Relaxed structures: In2Ga2AsSb3

Biaxial strain was applied to In2Ga2AsSb3 in the (001) plane. Positive strain is tensile. Indices refer to the conventional cell of the ordered crystal (Cm). The atoms and the rest of the lattice relaxed, so that the only stress is the imposed one.

In2Ga2AsSb3 (Cm), relaxed in PBEsol:
{"group": "Cm", "cell": {"a": 14.553, "b": 4.386, "c": 7.604, "beta": 99.86}, "sites": [["As", "2a", 0.4424, 0.5, 0.3008], ["Ga", "2a", 0.2487, 0, 0.7554], ["Ga", "2a", 0.495, 0.5, 0.0082], ["In", "2a", 0.2587, 0.5, 0.2471], ["In", "2a", 0.4978, 0, 0.49], ["Sb", "2a", 0.1801, 0, 0.0522], ["Sb", "2a", 0.194, 0.5, 0.5723], ["Sb", "2a", 0.4332, 0, 0.824]]}

In2Ga2AsSb3 (Cm), +0.5% biaxial strain in the (001) plane, relaxed in PBEsol:
{"group": "Cm", "cell": {"a": 14.626, "b": 4.407, "c": 7.579, "beta": 100.11}, "sites": [["As", "2a", 0.0577, 0, 0.6989], ["Ga", "2a", 0.0049, 0, 0.9919], ["Ga", "2a", 0.2512, 0.5, 0.2447], ["In", "2a", 0.002, 0.5, 0.5101], ["In", "2a", 0.2411, 0, 0.7533], ["Sb", "2a", 0.067, 0.5, 0.1759], ["Sb", "2a", 0.3061, 0, 0.4277], ["Sb", "2a", 0.32, 0.5, 0.9476]]}

In2Ga2AsSb3 (Cm), +0.5% biaxial strain in the (001) plane, relaxed in r2SCAN:
{"group": "Cm", "cell": {"a": 14.69, "b": 4.426, "c": 7.616, "beta": 100.07}, "sites": [["As", "2a", 0.4422, 0.5, 0.3005], ["Ga", "2a", 0.2489, 0, 0.7555], ["Ga", "2a", 0.4951, 0.5, 0.0083], ["In", "2a", 0.2588, 0.5, 0.2468], ["In", "2a", 0.498, 0, 0.4896], ["Sb", "2a", 0.18, 0, 0.0523], ["Sb", "2a", 0.194, 0.5, 0.5727], ["Sb", "2a", 0.4329, 0, 0.8243]]}

In2Ga2AsSb3 (Cm), +1% biaxial strain in the (001) plane, relaxed in PBEsol:
{"group": "Cm", "cell": {"a": 14.699, "b": 4.429, "c": 7.551, "beta": 100.39}, "sites": [["As", "2a", 0.0578, 0, 0.6986], ["Ga", "2a", 0.0048, 0, 0.9921], ["Ga", "2a", 0.2512, 0.5, 0.2449], ["In", "2a", 0.0018, 0.5, 0.5101], ["In", "2a", 0.2409, 0, 0.7538], ["Sb", "2a", 0.0672, 0.5, 0.1757], ["Sb", "2a", 0.3062, 0, 0.4276], ["Sb", "2a", 0.3201, 0.5, 0.9472]]}

In2Ga2AsSb3 (Cm), +1% biaxial strain in the (001) plane, relaxed in r2SCAN:
{"group": "Cm", "cell": {"a": 14.763, "b": 4.448, "c": 7.587, "beta": 100.34}, "sites": [["As", "2a", 0.4421, 0.5, 0.3008], ["Ga", "2a", 0.2489, 0, 0.7553], ["Ga", "2a", 0.4952, 0.5, 0.008], ["In", "2a", 0.259, 0.5, 0.2463], ["In", "2a", 0.4982, 0, 0.4894], ["Sb", "2a", 0.18, 0, 0.0528], ["Sb", "2a", 0.1938, 0.5, 0.5728], ["Sb", "2a", 0.4328, 0, 0.8244]]}

In2Ga2AsSb3 (Cm), +1.5% biaxial strain in the (001) plane, relaxed in PBEsol:
{"group": "Cm", "cell": {"a": 14.772, "b": 4.451, "c": 7.523, "beta": 100.67}, "sites": [["As", "2a", 0.0579, 0, 0.6983], ["Ga", "2a", 0.0047, 0, 0.9922], ["Ga", "2a", 0.2511, 0.5, 0.2451], ["In", "2a", 0.0016, 0.5, 0.5102], ["In", "2a", 0.2407, 0, 0.7542], ["Sb", "2a", 0.0673, 0.5, 0.1755], ["Sb", "2a", 0.3063, 0, 0.4276], ["Sb", "2a", 0.3202, 0.5, 0.9468]]}

In2Ga2AsSb3 (Cm), +1.5% biaxial strain in the (001) plane, relaxed in r2SCAN:
{"group": "Cm", "cell": {"a": 14.836, "b": 4.47, "c": 7.563, "beta": 100.59}, "sites": [["As", "2a", 0.442, 0.5, 0.3011], ["Ga", "2a", 0.2489, 0, 0.7551], ["Ga", "2a", 0.4953, 0.5, 0.008], ["In", "2a", 0.2592, 0.5, 0.246], ["In", "2a", 0.4984, 0, 0.4894], ["Sb", "2a", 0.1799, 0, 0.0531], ["Sb", "2a", 0.1937, 0.5, 0.5728], ["Sb", "2a", 0.4326, 0, 0.8245]]}

In2Ga2AsSb3 (Cm), +1.5% biaxial strain in the (001) plane, other dimensions held, relaxed in PBEsol:
{"group": "Cm", "cell": {"a": 14.771, "b": 4.451, "c": 7.606, "beta": 99.94}, "sites": [["As", "2a", 0.0581, 0, 0.6988], ["Ga", "2a", 0.0047, 0, 0.992], ["Ga", "2a", 0.251, 0.5, 0.2449], ["In", "2a", 0.0017, 0.5, 0.5107], ["In", "2a", 0.2412, 0, 0.7538], ["Sb", "2a", 0.0671, 0.5, 0.1757], ["Sb", "2a", 0.3062, 0, 0.4273], ["Sb", "2a", 0.3199, 0.5, 0.947]]}

In2Ga2AsSb3 (Cm), +1.5% biaxial strain in the (001) plane, other dimensions held, relaxed in r2SCAN:
{"group": "Cm", "cell": {"a": 14.836, "b": 4.47, "c": 7.643, "beta": 100.0}, "sites": [["As", "2a", 0.4419, 0.5, 0.3007], ["Ga", "2a", 0.249, 0, 0.7554], ["Ga", "2a", 0.4952, 0.5, 0.0083], ["In", "2a", 0.2588, 0.5, 0.2464], ["In", "2a", 0.4983, 0, 0.4891], ["Sb", "2a", 0.1801, 0, 0.0528], ["Sb", "2a", 0.1939, 0.5, 0.573], ["Sb", "2a", 0.4328, 0, 0.8244]]}
